Relaxed structures: Ba2CdTeO6

In Ba2CdTeO6, every Ba atom was replaced by Ca, Sr or Pb. Each began in the structure of Ba2CdTeO6, and the atoms and the lattice relaxed within its symmetry.

Ba2CdTeO6 (Fm-3m), relaxed in HSE06 (VASP):
{"group": "Fm-3m", "cell": {"a": 8.367}, "sites": [["Ba", "8c", 0.25, 0.25, 0.25], ["Cd", "4a", 0, 0, 0], ["O", "24e", 0, 0, 0.2708], ["Te", "4b", 0, 0, 0.5]]}

Ba2CdTeO6 (Fm-3m), relaxed in PBEsol (VASP):
{"group": "Fm-3m", "cell": {"a": 8.347}, "sites": [["Ba", "8c", 0.25, 0.25, 0.25], ["Cd", "4a", 0, 0, 0], ["O", "24e", 0, 0, 0.2679], ["Te", "4b", 0, 0, 0.5]]}

Ba2CdTeO6 (Fm-3m), relaxed in mBEEF (VASP):
{"group": "Fm-3m", "cell": {"a": 8.42}, "sites": [["Ba", "8c", 0.25, 0.25, 0.25], ["Cd", "4a", 0, 0, 0], ["O", "24e", 0, 0, 0.2708], ["Te", "4b", 0, 0, 0.5]]}

Ca2CdTeO6 (Fm-3m), unstable to distortion according to a learned potential, relaxed in PBEsol (VASP):
{"group": "Fm-3m", "cell": {"a": 8.138}, "sites": [["Ca", "8c", 0.25, 0.25, 0.25], ["Cd", "4a", 0, 0, 0], ["O", "24e", 0, 0, 0.2654], ["Te", "4b", 0, 0, 0.5]]}

Ca2CdTeO6 (Fm-3m), unstable to distortion according to a learned potential, relaxed in r2SCAN (VASP):
{"group": "Fm-3m", "cell": {"a": 8.139}, "sites": [["Ca", "8c", 0.25, 0.25, 0.25], ["Cd", "4a", 0, 0, 0], ["O", "24e", 0, 0, 0.267], ["Te", "4b", 0, 0, 0.5]]}

Ca2CdTeO6 (Fm-3m), unstable to distortion according to a learned potential, relaxed in mBEEF (VASP):
{"group": "Fm-3m", "cell": {"a": 8.164}, "sites": [["Ca", "8c", 0.25, 0.25, 0.25], ["Cd", "4a", 0, 0, 0], ["O", "24e", 0, 0, 0.2675], ["Te", "4b", 0, 0, 0.5]]}

Sr2CdTeO6 (Fm-3m), unstable to distortion according to a learned potential, relaxed in PBEsol (VASP):
{"group": "Fm-3m", "cell": {"a": 8.223}, "sites": [["Cd", "4a", 0, 0, 0], ["O", "24e", 0, 0, 0.2664], ["Sr", "8c", 0.25, 0.25, 0.25], ["Te", "4b", 0, 0, 0.5]]}

Sr2CdTeO6 (Fm-3m), unstable to distortion according to a learned potential, relaxed in r2SCAN (VASP):
{"group": "Fm-3m", "cell": {"a": 8.231}, "sites": [["Cd", "4a", 0, 0, 0], ["O", "24e", 0, 0, 0.2681], ["Sr", "8c", 0.25, 0.25, 0.25], ["Te", "4b", 0, 0, 0.5]]}

Sr2CdTeO6 (Fm-3m), unstable to distortion according to a learned potential, relaxed in mBEEF (VASP):
{"group": "Fm-3m", "cell": {"a": 8.269}, "sites": [["Cd", "4a", 0, 0, 0], ["O", "24e", 0, 0, 0.2688], ["Sr", "8c", 0.25, 0.25, 0.25], ["Te", "4b", 0, 0, 0.5]]}

Pb2CdTeO6 (Fm-3m), unstable to distortion according to a learned potential, relaxed in PBEsol (VASP):
{"group": "Fm-3m", "cell": {"a": 8.244}, "sites": [["Cd", "4a", 0, 0, 0], ["O", "24e", 0, 0, 0.2665], ["Pb", "8c", 0.25, 0.25, 0.25], ["Te", "4b", 0, 0, 0.5]]}

Pb2CdTeO6 (Fm-3m), unstable to distortion according to a learned potential, relaxed in r2SCAN (VASP):
{"group": "Fm-3m", "cell": {"a": 8.26}, "sites": [["Cd", "4a", 0, 0, 0], ["O", "24e", 0, 0, 0.2684], ["Pb", "8c", 0.25, 0.25, 0.25], ["Te", "4b", 0, 0, 0.5]]}

Pb2CdTeO6 (Fm-3m), unstable to distortion according to a learned potential, relaxed in mBEEF (VASP):
{"group": "Fm-3m", "cell": {"a": 8.297}, "sites": [["Cd", "4a", 0, 0, 0], ["O", "24e", 0, 0, 0.2692], ["Pb", "8c", 0.25, 0.25, 0.25], ["Te", "4b", 0, 0, 0.5]]}

Sr2CdTeO6 (Fm-3m), held on the lattice of Ba2CdTeO6, relaxed in HSE06 (VASP):
{"group": "Fm-3m", "cell": {"a": 8.367}, "sites": [["Cd", "4a", 0, 0, 0], ["O", "24e", 0, 0, 0.2705], ["Sr", "8c", 0.25, 0.25, 0.25], ["Te", "4b", 0, 0, 0.5]]}

Sr2CdTeO6 (Fm-3m), held on the lattice of Ba2CdTeO6, relaxed in PBEsol (VASP):
{"group": "Fm-3m", "cell": {"a": 8.347}, "sites": [["Cd", "4a", 0, 0, 0], ["O", "24e", 0, 0, 0.2677], ["Sr", "8c", 0.25, 0.25, 0.25], ["Te", "4b", 0, 0, 0.5]]}

Sr2CdTeO6 (Fm-3m), held on the lattice of Ba2CdTeO6, relaxed in r2SCAN (VASP):
{"group": "Fm-3m", "cell": {"a": 8.377}, "sites": [["Cd", "4a", 0, 0, 0], ["O", "24e", 0, 0, 0.2696], ["Sr", "8c", 0.25, 0.25, 0.25], ["Te", "4b", 0, 0, 0.5]]}

Sr2CdTeO6 (Fm-3m), held on the lattice of Ba2CdTeO6, relaxed in mBEEF (VASP):
{"group": "Fm-3m", "cell": {"a": 8.421}, "sites": [["Cd", "4a", 0, 0, 0], ["O", "24e", 0, 0, 0.2705], ["Sr", "8c", 0.25, 0.25, 0.25], ["Te", "4b", 0, 0, 0.5]]}
